Relaxed structures: SrB2C2

The outermost plane of B on both faces of a (100) film of SrB2C2 was replaced by Al, P or Ga. The film has 15 atoms in its cell. They relaxed, at the in-plane lattice that an earlier step gave it.

A (100) film of SrB2C2, about 8 Å thick ({110} on the underlying tetragonal axes), relaxed in PBEsol:
15
Lattice="5.3849 0 0 0 4.0201 0 0 0 20.0916" pbc="T T F"
C 1.131 2.01 6.534
B 5.13 2.01 6.867
Sr 2.69 0 7.057
B 0.801 2.01 8.126
C 4.507 2.01 8.223
C 1.841 2.01 9.221
B 3.425 2.01 9.271
Sr 0 0 10.046
B 1.96 2.01 10.821
C 3.544 2.01 10.871
C 0.878 2.01 11.869
B 4.584 2.01 11.965
Sr 2.695 0 13.034
B 0.255 2.01 13.224
C 4.254 2.01 13.558

A (100) film of SrB2C2, about 8 Å thick ({110} on the underlying tetragonal axes), relaxed in r2SCAN:
15
Lattice="5.3849 0 0 0 4.0201 0 0 0 20.0916" pbc="T T F"
C 1.114 2.01 6.52
B 5.126 2.01 6.878
Sr 2.706 0 7.006
B 0.814 2.01 8.117
C 4.504 2.01 8.224
C 1.843 2.01 9.216
B 3.423 2.01 9.273
Sr 0 0 10.046
B 1.962 2.01 10.819
C 3.542 2.01 10.875
C 0.881 2.01 11.868
B 4.571 2.01 11.975
Sr 2.679 0 13.086
B 0.259 2.01 13.214
C 4.271 2.01 13.572

A (100) film of SrB2C2, about 8 Å thick ({110} on the underlying tetragonal axes), with Al for the outermost B, relaxed in PBEsol:
15
Lattice="5.3849 0 0 0 4.0201 0 0 0 20.0234" pbc="T T F"
Al 4.957 2.01 6.249
C 1.408 2.01 6.559
Sr 2.684 0 7.271
B 0.782 2.01 8.019
C 4.563 2.01 8.209
C 1.86 2.01 9.162
B 3.458 2.01 9.245
Sr 0 0 10.012
B 1.926 2.01 10.779
C 3.525 2.01 10.861
C 0.821 2.01 11.814
B 4.603 2.01 12.005
Sr 2.701 0 12.752
C 3.977 2.01 13.464
Al 0.428 2.01 13.774

A (100) film of SrB2C2, about 8 Å thick ({110} on the underlying tetragonal axes), with Al for the outermost B, relaxed in r2SCAN:
15
Lattice="5.3849 0 0 0 4.0201 0 0 0 20.0234" pbc="T T F"
Al 4.963 2.01 6.251
C 1.399 2.01 6.547
Sr 2.687 0 7.244
B 0.783 2.01 8.011
C 4.556 2.01 8.199
C 1.86 2.01 9.161
B 3.457 2.01 9.242
Sr 0 0 10.012
B 1.928 2.01 10.781
C 3.525 2.01 10.862
C 0.829 2.01 11.824
B 4.602 2.01 12.013
Sr 2.698 0 12.779
C 3.986 2.01 13.476
Al 0.422 2.01 13.772

A (100) film of SrB2C2, about 8 Å thick ({110} on the underlying tetragonal axes), with P for the outermost B, relaxed in PBEsol:
15
Lattice="5.3849 0 0 0 4.0201 0 0 0 20.0234" pbc="T T F"
P 4.797 2.01 6.335
C 1.094 2.01 6.553
Sr 2.627 0 6.921
B 0.765 2.01 8.128
C 4.518 2.01 8.17
C 1.819 2.01 9.2
B 3.406 2.01 9.207
Sr 0 0 10.012
B 1.979 2.01 10.817
C 3.566 2.01 10.823
C 0.866 2.01 11.853
B 4.62 2.01 11.895
Sr 2.758 0 13.102
C 4.291 2.01 13.471
P 0.588 2.01 13.688

A (100) film of SrB2C2, about 8 Å thick ({110} on the underlying tetragonal axes), with P for the outermost B, relaxed in r2SCAN:
15
Lattice="5.3849 0 0 0 4.0201 0 0 0 20.0234" pbc="T T F"
P 4.813 2.01 6.333
C 1.095 2.01 6.541
Sr 2.642 0 6.876
B 0.775 2.01 8.121
C 4.52 2.01 8.164
C 1.822 2.01 9.198
B 3.411 2.01 9.205
Sr 0 0 10.012
B 1.974 2.01 10.818
C 3.563 2.01 10.826
C 0.865 2.01 11.859
B 4.61 2.01 11.902
Sr 2.743 0 13.148
C 4.289 2.01 13.482
P 0.572 2.01 13.69

A (100) film of SrB2C2, about 8 Å thick ({110} on the underlying tetragonal axes), with Ga for the outermost B, relaxed in PBEsol:
15
Lattice="5.3849 0 0 0 4.0201 0 0 0 20.0234" pbc="T T F"
Ga 4.951 2.01 6.188
C 1.407 2.01 6.564
Sr 2.727 0 7.238
B 0.775 2.01 8.022
C 4.579 2.01 8.241
C 1.866 2.01 9.155
B 3.458 2.01 9.246
Sr 0 0 10.012
B 1.927 2.01 10.778
C 3.518 2.01 10.868
C 0.806 2.01 11.782
B 4.61 2.01 12.002
Sr 2.657 0 12.785
C 3.978 2.01 13.459
Ga 0.434 2.01 13.836

A (100) film of SrB2C2, about 8 Å thick ({110} on the underlying tetragonal axes), with Ga for the outermost B, relaxed in r2SCAN:
15
Lattice="5.3849 0 0 0 4.0201 0 0 0 20.0234" pbc="T T F"
Ga 4.959 2.01 6.185
C 1.402 2.01 6.555
Sr 2.737 0 7.205
B 0.774 2.01 8.013
C 4.574 2.01 8.235
C 1.867 2.01 9.153
B 3.457 2.01 9.243
Sr 0 0 10.012
B 1.928 2.01 10.781
C 3.518 2.01 10.871
C 0.81 2.01 11.789
B 4.611 2.01 12.01
Sr 2.648 0 12.819
C 3.983 2.01 13.469
Ga 0.426 2.01 13.839
